Relaxed structures: HfGeO4

Films of HfGeO4 were cut with (100) or (110) faces. Each has the bulk's composition, and bare surfaces. Indices refer to the conventional cell of the ordered crystal (I41/amd). The in-plane lattice was held at the bulk's, and all atoms relaxed.

The (100) surface of HfGeO4 (I41/amd), 10.0 Å film, relaxed in HSE06:
36
Lattice="6.678 0 0 0 6.2469 0 0 0 22.1711" pbc="T T F"
O 3.339 4.826 6.543
O 0 6.106 6.543
O 2.122 1.242 7.623
O 4.556 1.242 7.623
O 1.217 3.444 7.623
O 5.461 3.444 7.623
Ge 0 4.733 7.598
Ge 3.339 6.199 7.598
Hf 0 1.51 7.818
Hf 3.339 3.176 7.818
O 3.339 5.104 9.013
O 0 5.828 9.013
O 0 1.883 9.845
O 3.339 2.802 9.845
O 2.081 0.376 11.086
O 4.597 0.376 11.086
Ge 3.339 1.572 11.086
Ge 0 3.113 11.086
O 1.258 4.309 11.086
O 5.42 4.309 11.086
Hf 3.339 4.734 11.086
Hf 0 6.198 11.086
O 0 1.883 12.326
O 3.339 2.802 12.326
O 3.339 5.104 13.158
O 0 5.828 13.158
Hf 0 1.51 14.353
Hf 3.339 3.176 14.353
O 2.122 1.242 14.548
O 4.556 1.242 14.548
O 1.217 3.444 14.548
O 5.461 3.444 14.548
Ge 0 4.733 14.573
Ge 3.339 6.199 14.573
O 3.339 4.826 15.628
O 0 6.106 15.628

The (100) surface of HfGeO4 (I41/amd), 10.0 Å film, relaxed in PBEsol:
36
Lattice="6.6721 0 0 0 6.2518 0 0 0 22.1711" pbc="T T F"
O 3.336 4.813 6.537
O 0 6.128 6.537
O 2.12 1.256 7.624
O 4.553 1.256 7.624
O 1.217 3.433 7.624
O 5.456 3.433 7.624
Ge 0 4.744 7.597
Ge 3.336 6.196 7.597
Hf 0 1.522 7.821
Hf 3.336 3.167 7.821
O 3.336 5.093 9.017
O 0 5.847 9.017
O 0 1.868 9.847
O 3.336 2.821 9.847
O 2.077 0.362 11.086
O 4.595 0.362 11.086
Ge 3.336 1.571 11.086
Ge 0 3.117 11.086
O 1.259 4.327 11.086
O 5.413 4.327 11.086
Hf 3.336 4.736 11.086
Hf 0 6.205 11.086
O 0 1.868 12.324
O 3.336 2.821 12.324
O 3.336 5.093 13.154
O 0 5.847 13.154
Hf 0 1.522 14.35
Hf 3.336 3.167 14.35
O 2.12 1.256 14.547
O 4.553 1.256 14.547
O 1.217 3.433 14.547
O 5.456 3.433 14.547
Ge 0 4.744 14.575
Ge 3.336 6.196 14.575
O 3.336 4.813 15.634
O 0 6.128 15.634

The (100) surface of HfGeO4 (I41/amd), 10.0 Å film, relaxed in r2SCAN:
36
Lattice="6.671 0 0 0 6.2583 0 0 0 22.1711" pbc="T T F"
O 3.336 4.833 6.543
O 0 6.119 6.543
O 2.117 1.244 7.629
O 4.554 1.244 7.629
O 1.218 3.45 7.629
O 5.453 3.45 7.629
Ge 0 4.745 7.601
Ge 3.336 6.207 7.601
Hf 0 1.516 7.82
Hf 3.336 3.177 7.82
O 3.336 5.114 9.019
O 0 5.838 9.019
O 0 1.885 9.844
O 3.336 2.808 9.844
O 2.075 0.378 11.086
O 4.596 0.378 11.086
Ge 3.336 1.574 11.086
Ge 0 3.119 11.086
O 1.261 4.316 11.086
O 5.41 4.316 11.086
Hf 3.336 4.742 11.086
Hf 0 6.211 11.086
O 0 1.885 12.327
O 3.336 2.808 12.327
O 3.336 5.114 13.152
O 0 5.838 13.152
Hf 0 1.516 14.351
Hf 3.336 3.177 14.351
O 2.117 1.244 14.542
O 4.554 1.244 14.542
O 1.218 3.45 14.542
O 5.453 3.45 14.542
Ge 0 4.745 14.57
Ge 3.336 6.207 14.57
O 3.336 4.833 15.628
O 0 6.119 15.628

The (100) surface of HfGeO4 (I41/amd), 10.0 Å film, relaxed in r2SCAN+D3(BJ)-ATM:
36
Lattice="6.6595 0 0 0 6.2493 0 0 0 22.1711" pbc="T T F"
O 3.33 4.825 6.544
O 0 6.111 6.544
O 2.113 1.242 7.633
O 4.546 1.242 7.633
O 1.216 3.445 7.633
O 5.443 3.445 7.633
Ge 0 4.74 7.604
Ge 3.33 6.196 7.604
Hf 0 1.517 7.824
Hf 3.33 3.17 7.824
O 3.33 5.106 9.021
O 0 5.83 9.021
O 0 1.882 9.845
O 3.33 2.804 9.845
O 2.071 0.377 11.086
O 4.589 0.377 11.086
Ge 3.33 1.572 11.086
Ge 0 3.115 11.086
O 1.259 4.31 11.086
O 5.4 4.31 11.086
Hf 3.33 4.735 11.086
Hf 0 6.201 11.086
O 0 1.882 12.326
O 3.33 2.804 12.326
O 3.33 5.106 13.15
O 0 5.83 13.15
Hf 0 1.517 14.348
Hf 3.33 3.17 14.348
O 2.113 1.242 14.538
O 4.546 1.242 14.538
O 1.216 3.445 14.538
O 5.443 3.445 14.538
Ge 0 4.74 14.567
Ge 3.33 6.196 14.567
O 3.33 4.825 15.627
O 0 6.111 15.627

The (110) surface of HfGeO4 (I41/amd), 11.8 Å film, relaxed in HSE06:
30
Lattice="5.6616 -0.0043 0 -2.2114 5.2119 0 0 0 24.2029" pbc="T T F"
O 4.241 1.044 6.414
O -0.791 4.163 6.414
Ge -1.106 2.606 7.195
Hf 2.831 -0.002 7.499
O 3.127 2.219 8.223
O 0.324 2.988 8.223
O 1.417 0.518 8.875
O 2.033 4.689 8.875
Hf 1.725 2.604 9.723
Ge 0 0 9.761
O -0.066 1.485 10.641
O 3.516 3.723 10.641
O 2.772 1.485 11.2
O 0.679 3.722 11.2
Ge 2.831 -0.002 12.101
Hf -1.106 2.606 12.101
O 4.224 0.523 13.003
O -0.773 4.684 13.003
O 0.332 2.086 13.562
O 3.118 3.122 13.562
Ge 1.725 2.604 14.442
Hf 0 0 14.48
O 1.8 1.097 15.328
O 1.65 4.111 15.328
O 4.761 1.136 15.98
O -1.311 4.071 15.98
Hf 2.831 -0.002 16.703
Ge -1.106 2.606 17.008
O 3.245 1.705 17.789
O 0.206 3.503 17.789

The (110) surface of HfGeO4 (I41/amd), 11.8 Å film, relaxed in PBEsol:
30
Lattice="5.6595 0.0001 0 -2.2065 5.2116 0 0 0 24.2029" pbc="T T F"
O 4.243 1.033 6.41
O -0.79 4.179 6.41
Ge -1.103 2.606 7.194
Hf 2.83 0 7.502
O 3.122 2.204 8.228
O 0.331 3.007 8.228
O 1.424 0.538 8.876
O 2.029 4.674 8.876
Hf 1.726 2.606 9.725
Ge 0 0 9.762
O -0.057 1.498 10.644
O 3.51 3.714 10.644
O 2.781 1.501 11.199
O 0.672 3.711 11.199
Ge 2.83 0 12.101
Hf -1.103 2.606 12.101
O 4.231 0.54 13.004
O -0.778 4.672 13.004
O 0.325 2.074 13.559
O 3.128 3.138 13.559
Ge 1.726 2.606 14.44
Hf 0 0 14.478
O 1.786 1.085 15.327
O 1.667 4.127 15.327
O 4.746 1.128 15.975
O -1.293 4.084 15.975
Hf 2.83 0 16.701
Ge -1.103 2.606 17.009
O 3.23 1.704 17.793
O 0.223 3.508 17.793

The (110) surface of HfGeO4 (I41/amd), 11.8 Å film, relaxed in r2SCAN:
30
Lattice="5.6606 0.0032 0 -2.2041 5.2139 0 0 0 24.2029" pbc="T T F"
O 4.244 1.048 6.415
O -0.788 4.169 6.415
Ge -1.102 2.607 7.199
Hf 2.83 0.002 7.5
O 3.13 2.227 8.232
O 0.327 2.99 8.232
O 1.42 0.522 8.876
O 2.037 4.695 8.876
Hf 1.728 2.609 9.727
Ge 0 0 9.762
O -0.067 1.486 10.645
O 3.524 3.731 10.645
O 2.771 1.492 11.199
O 0.686 3.726 11.199
Ge 2.83 0.002 12.101
Hf -1.102 2.607 12.101
O 4.225 0.528 13.004
O -0.769 4.689 13.004
O 0.334 2.091 13.557
O 3.123 3.126 13.557
Ge 1.728 2.609 14.441
Hf 0 0 14.476
O 1.802 1.097 15.327
O 1.655 4.12 15.327
O 4.763 1.145 15.971
O -1.306 4.072 15.971
Hf 2.83 0.002 16.703
Ge -1.102 2.607 17.004
O 3.243 1.711 17.788
O 0.214 3.506 17.788

The (110) surface of HfGeO4 (I41/amd), 11.8 Å film, relaxed in r2SCAN+D3(BJ)-ATM:
30
Lattice="5.6513 0.004 0 -2.1997 5.2056 0 0 0 24.2029" pbc="T T F"
O 4.241 1.045 6.417
O -0.789 4.165 6.417
Ge -1.1 2.603 7.202
Hf 2.826 0.002 7.502
O 3.125 2.223 8.234
O 0.326 2.987 8.234
O 1.419 0.521 8.88
O 2.033 4.689 8.88
Hf 1.726 2.605 9.73
Ge 0 0 9.764
O -0.066 1.484 10.647
O 3.518 3.725 10.647
O 2.767 1.49 11.199
O 0.685 3.72 11.199
Ge 2.826 0.002 12.101
Hf -1.1 2.603 12.101
O 4.219 0.528 13.004
O -0.767 4.682 13.004
O 0.333 2.087 13.555
O 3.119 3.122 13.555
Ge 1.726 2.605 14.439
Hf 0 0 14.473
O 1.799 1.095 15.323
O 1.652 4.114 15.323
O 4.754 1.144 15.969
O -1.302 4.066 15.969
Hf 2.826 0.002 16.701
Ge -1.1 2.603 17.001
O 3.234 1.712 17.786
O 0.217 3.498 17.786
